Computed properties of Cd2Hg8S5Se5 (Cm)

The starting structure is that of CdHg4Se5 (I-4m2), with half of the Se replaced by S in one ordered arrangement.

Method
We optimised the atoms and lattice with plane-wave r2SCAN in our DFT code, keeping the symmetry. For comparison we relaxed it with PBEsol (our DFT code) and the machine-learned potential SevenNet-l3i5.

Computing times, on virtual CPUs of a shared AMD EPYC server
Method | k-points | One run
r2SCAN (our DFT code) | 5×3×5 | 4.1 min on 2 CPUs
r2SCAN (VASP) | 5×3×5 | not given
PBEsol (our DFT code) | 5×3×5 | 2.4 min on 2 CPUs
r2SCAN+D4 (our DFT code) | 5×3×5 | 91 s on 4 CPUs
TM (VASP) | 5×3×5 | not given
HSE06 (our DFT code) | 3×2×3 | 2.5 min on 4 CPUs
HISS (our DFT code) | 3×2×3 | 2.7 min on 4 CPUs
HSE06 (VASP) | 3×2×3 | not given
SevenNet-l3i5 | n/a | under 1 s on 1 CPU
One run is the wall time to compute the 20-atom cell from scratch, at fixed geometry with those k-points, plus any analysis of its bands, orbitals and charges, which differs between methods. Semilocal runs correct the energies, forces and stresses of HSE06 (our DFT code), HISS (our DFT code) and HSE06 (VASP) for a coarse k-mesh, and a single run's time leaves them out.

The formation energy's elemental references include the S8 molecule.

Structure
The crystal is monoclinic (Cm). Its primitive cell in extended XYZ format, in Å:
20
Lattice="0 4.2845 0 -1.2001 0 8.4831 15.1997 -2.1423 -0.0104" pbc="T T T"
S 9.861 2.142 5.753
S 12.468 0 8.255
S 3.845 2.142 4.861
S 10.458 2.142 1.45
S 4.502 2.142 0.647
Se 6.546 0 7.41
Se 0.578 0 6.603
Se 7.186 0 3.189
Se 13.088 0 4.019
Se 1.177 0 2.299
Cd 14.232 0 6.412
Cd 14.845 0 2.034
Hg 2.404 0 4.663
Hg 4.978 2.142 7.169
Hg 8.442 0 5.544
Hg 11.033 2.142 8.056
Hg 3.094 0 0.444
Hg 5.611 2.142 2.983
Hg 9.028 0 1.259
Hg 11.521 2.142 3.789

Cd has 1 S at 2.55 and 3 Se at 2.65 Å.

Properties
Method | Formation energy (eV/atom) | Bulk modulus (GPa) | Shear modulus (GPa)
r2SCAN | −0.340 | n/a | n/a
PBEsol | −0.273 | 56 | 15
SevenNet-l3i5 | −0.258 | 47 | 13

Stability
At 0 K, PBEsol finds no imaginary vibration at the zone centre.